Crystal record: Rh2CuSi (P4/mmm)

The starting structure is a calculated one from the Alexandria database (agm003178069).

Method
Our DFT code relaxed the cell in r2SCAN, with our DFT code's soft PAW datasets, plane waves to 500 eV, Gaussian smearing of 0.1 eV. A copy was also relaxed with PBEsol (our DFT code).

Computing times, on virtual CPUs of a shared AMD EPYC server
Method | k-points | One run
r2SCAN (our DFT code) | 13×13×6 | 26 s on 1 CPU
PBEsol (our DFT code) | 13×13×6 | 22 s on 1 CPU
rSCAN (GPAW) | 13×13×6 | not given
HSE06 (our DFT code) | 11×11×5 | 40 s on 2 CPUs
sX-LDA (VASP) | 10×10×6 | not given
One run is the wall time to compute the 4-atom cell from scratch, at fixed geometry with those k-points, plus any analysis of its bands, orbitals and charges, which differs between methods. sX-LDA (VASP) takes its exact exchange from every second k-point along each axis.

The plasma energy is the unscreened one, from the bands' slopes on the Fermi surface, which was sampled on a fine grid of its own, and not on the k-mesh. It is not the plasmon's energy, which is shifted by transitions between bands. Among metals that have been measured, Drude fits to optical data mostly come within 10% of such values for simple and noble metals. They are up to about 40% lower for transition metals and their compounds, and lower still for strongly correlated ones. The mean over directions is a root mean square. The resistivity is only the part that phonons cause in a perfect, ordered crystal, by the Boltzmann equation with harmonic phonons and no thermal expansion. In tests, half of 74 compounds measured 1.1 to 2 times r2SCAN's value, or 1.2 to 2.1 times PBEsol's, in part from their defects. A quarter measured more, carbides often several times as much, and a few about a third less than was computed. The mean over directions is the inverse of the mean conductivity, and is near a polycrystal's value.

Structure
data_Rh2CuSi
_symmetry_space_group_name_H-M 'P4/mmm'
_symmetry_Int_Tables_number 123
_cell_length_a 2.876
_cell_length_b 2.876
_cell_length_c 6.095
_cell_angle_alpha 90
_cell_angle_beta 90
_cell_angle_gamma 90
loop_
_atom_site_label
_atom_site_fract_x
_atom_site_fract_y
_atom_site_fract_z
Si1 0.5 0.5 0.5
Cu1 0.5 0.5 0
Rh1 0 0 0.2722

Properties
Formation energy (eV/atom): r2SCAN gives −0.531, PBEsol gives −0.541
Volume per atom (Å³): r2SCAN gives 12.60, PBEsol gives 12.48
Resistivity from phonons at 300 K (mean over directions), in μΩ cm: r2SCAN gives 7.7, PBEsol gives 7.9
Drude plasma energy (mean over directions), in eV: r2SCAN gives 5.15, PBEsol gives 5.02

It has no band gap in r2SCAN, and the states at the Fermi level are mainly Rh d. It has none in HSE06 or sX-LDA either.

Stability
At 0 K, r2SCAN finds no imaginary vibration in a supercell of 200 atoms.